Relaxed structures: FeS

In FeS, one Fe atom in 16 was replaced by Sb or Bi. All runs used one cell of 32 atoms, in which the atoms and the lattice relaxed.

Sb substituting for Fe in FeS (P4/nmm), 1 in 16, spin-polarized, relaxed in rVV10 (doubtful):
{"group": "I-42m", "cell": {"a": 10.365, "c": 10.346}, "sites": [["Fe", "2b", 0, 0, 0.5], ["Fe", "4c", 0, 0.5, 0], ["Fe", "8f", 0, 0.2507, 0], ["Fe", "8g", 0, 0.2489, 0.5], ["Fe", "8i", 0.2443, 0.2443, 0.5013], ["S", "8i", 0.1216, 0.1216, 0.3803], ["S", "8i", 0.1535, 0.1535, 0.8547], ["S", "16j", 0.1218, 0.3744, 0.6202], ["Sb", "2a", 0, 0, 0]]}
